Relaxed structures: In2Au3Sb5

Films of In2Au3Sb5 with (11-20) faces were cut to different thicknesses. Each has the bulk's composition, and bare surfaces. Indices refer to the conventional cell of the ordered crystal (R3m). The in-plane lattice was held at the bulk's, and all atoms relaxed.

The (11-20) surface of In2Au3Sb5 (R3m), 6.7 Å film, relaxed in PBEsol:
30
Lattice="18.112 0.0009 0 -1.093 7.6274 0 0 0 17.4466" pbc="T T F"
Sb 5.739 6.971 6.065
Sb 16.686 1.296 6.171
Sb 11.255 1.929 6.448
In 17.338 3.855 7.024
Au 3.293 7.466 7.017
In 8.3 1.518 7.088
Au 9.713 4.006 7.168
Au 14.402 0.619 7.308
Sb 1.912 5.038 7.316
Sb 11.154 6.417 7.266
Au 10.465 0.458 8.723
In 17.917 0.781 8.723
Sb 2.697 1.005 8.723
Sb 12.956 2.694 8.723
Sb 6.458 3.148 8.723
Au 3.798 3.484 8.723
Sb 8.093 5.534 8.723
Au 13.328 5.485 8.723
Sb 15.939 5.656 8.723
In 5.073 6.044 8.723
Au 14.402 0.619 10.139
Sb 1.912 5.038 10.13
Sb 11.154 6.417 10.181
Au 9.713 4.006 10.279
In 8.3 1.518 10.358
In 17.338 3.855 10.423
Au 3.293 7.466 10.429
Sb 11.255 1.929 10.998
Sb 16.686 1.296 11.275
Sb 5.739 6.971 11.381
